Relaxed structures: Ag2AuSn

Biaxial strain was applied to Ag2AuSn in the (0001) plane. Positive strain is tensile. The atoms and the rest of the lattice relaxed, so that the only stress is the imposed one.

Ag2AuSn (P3m1), relaxed in RPBE (GPAW):
{"group": "P3m1", "cell": {"a": 3.151, "c": 9.75}, "sites": [["Ag", "1a", 0, 0, 0.735], ["Ag", "1b", "1/3", "2/3", 0.4988], ["Au", "1a", 0, 0, 0.2605], ["Sn", "1b", "1/3", "2/3", 0.0057]]}

Ag2AuSn (P3m1), relaxed in vdW-DF-cx (SIESTA):
{"group": "P3m1", "cell": {"a": 3.042, "c": 9.623}, "sites": [["Ag", "1a", 0, 0, 0.7346], ["Ag", "1b", "1/3", "2/3", 0.5006], ["Au", "1a", 0, 0, 0.2626], ["Sn", "1b", "1/3", "2/3", 0.0022]]}

Ag2AuSn (P3m1), +0.5% biaxial strain in the (0001) plane, relaxed in PBEsol (VASP):
{"group": "P3m1", "cell": {"a": 3.045, "c": 9.405}, "sites": [["Ag", "1a", 0, 0, 0.7354], ["Ag", "1b", "1/3", "2/3", 0.5], ["Au", "1a", 0, 0, 0.2614], ["Sn", "1b", "1/3", "2/3", 0.0032]]}

Ag2AuSn (P3m1), +0.5% biaxial strain in the (0001) plane, relaxed in RPBE (GPAW):
{"group": "P3m1", "cell": {"a": 3.167, "c": 9.691}, "sites": [["Ag", "1a", 0, 0, 0.7353], ["Ag", "1b", "1/3", "2/3", 0.4986], ["Au", "1a", 0, 0, 0.2601], ["Sn", "1b", "1/3", "2/3", 0.006]]}

Ag2AuSn (P3m1), +0.5% biaxial strain in the (0001) plane, relaxed in vdW-DF-cx (SIESTA):
{"group": "P3m1", "cell": {"a": 3.057, "c": 9.567}, "sites": [["Ag", "1a", 0, 0, 0.7348], ["Ag", "1b", "1/3", "2/3", 0.5004], ["Au", "1a", 0, 0, 0.2623], ["Sn", "1b", "1/3", "2/3", 0.0025]]}

Ag2AuSn (P3m1), +1% biaxial strain in the (0001) plane, relaxed in PBEsol (VASP):
{"group": "P3m1", "cell": {"a": 3.06, "c": 9.347}, "sites": [["Ag", "1a", 0, 0, 0.7357], ["Ag", "1b", "1/3", "2/3", 0.4998], ["Au", "1a", 0, 0, 0.261], ["Sn", "1b", "1/3", "2/3", 0.0034]]}

Ag2AuSn (P3m1), +1% biaxial strain in the (0001) plane, relaxed in RPBE (GPAW):
{"group": "P3m1", "cell": {"a": 3.183, "c": 9.632}, "sites": [["Ag", "1a", 0, 0, 0.7357], ["Ag", "1b", "1/3", "2/3", 0.4984], ["Au", "1a", 0, 0, 0.2596], ["Sn", "1b", "1/3", "2/3", 0.0063]]}

Ag2AuSn (P3m1), +1% biaxial strain in the (0001) plane, relaxed in vdW-DF-cx (SIESTA):
{"group": "P3m1", "cell": {"a": 3.072, "c": 9.509}, "sites": [["Ag", "1a", 0, 0, 0.735], ["Ag", "1b", "1/3", "2/3", 0.5003], ["Au", "1a", 0, 0, 0.2621], ["Sn", "1b", "1/3", "2/3", 0.0027]]}

Ag2AuSn (P3m1), +1.5% biaxial strain in the (0001) plane, relaxed in PBEsol (VASP) (doubtful):
{"group": "P3m1", "cell": {"a": 3.075, "c": 9.295}, "sites": [["Ag", "1a", 0, 0, 0.7361], ["Ag", "1b", "1/3", "2/3", 0.4996], ["Au", "1a", 0, 0, 0.2606], ["Sn", "1b", "1/3", "2/3", 0.0037]]}

Ag2AuSn (P3m1), +1.5% biaxial strain in the (0001) plane, relaxed in RPBE (GPAW):
{"group": "P3m1", "cell": {"a": 3.199, "c": 9.567}, "sites": [["Ag", "1a", 0, 0, 0.7361], ["Ag", "1b", "1/3", "2/3", 0.4982], ["Au", "1a", 0, 0, 0.2591], ["Sn", "1b", "1/3", "2/3", 0.0066]]}

Ag2AuSn (P3m1), +1.5% biaxial strain in the (0001) plane, relaxed in vdW-DF-cx (SIESTA):
{"group": "P3m1", "cell": {"a": 3.088, "c": 9.461}, "sites": [["Ag", "1a", 0, 0, 0.7351], ["Ag", "1b", "1/3", "2/3", 0.5001], ["Au", "1a", 0, 0, 0.2618], ["Sn", "1b", "1/3", "2/3", 0.0029]]}

Ag2AuSn (P3m1), +1.5% biaxial strain in the (0001) plane, other dimensions held, relaxed in PBEsol (VASP):
{"group": "P3m1", "cell": {"a": 3.075, "c": 9.469}, "sites": [["Ag", "1a", 0, 0, 0.7342], ["Ag", "1b", "1/3", "2/3", 0.4993], ["Au", "1a", 0, 0, 0.262], ["Sn", "1b", "1/3", "2/3", 0.0045]]}

Ag2AuSn (P3m1), +1.5% biaxial strain in the (0001) plane, other dimensions held, relaxed in RPBE (GPAW):
{"group": "P3m1", "cell": {"a": 3.199, "c": 9.748}, "sites": [["Ag", "1a", 0, 0, 0.7342], ["Ag", "1b", "1/3", "2/3", 0.4977], ["Au", "1a", 0, 0, 0.2603], ["Sn", "1b", "1/3", "2/3", 0.0078]]}

Ag2AuSn (P3m1), +1.5% biaxial strain in the (0001) plane, other dimensions held, relaxed in vdW-DF-cx (SIESTA):
{"group": "P3m1", "cell": {"a": 3.088, "c": 9.623}, "sites": [["Ag", "1a", 0, 0, 0.7338], ["Ag", "1b", "1/3", "2/3", 0.4998], ["Au", "1a", 0, 0, 0.2627], ["Sn", "1b", "1/3", "2/3", 0.0036]]}
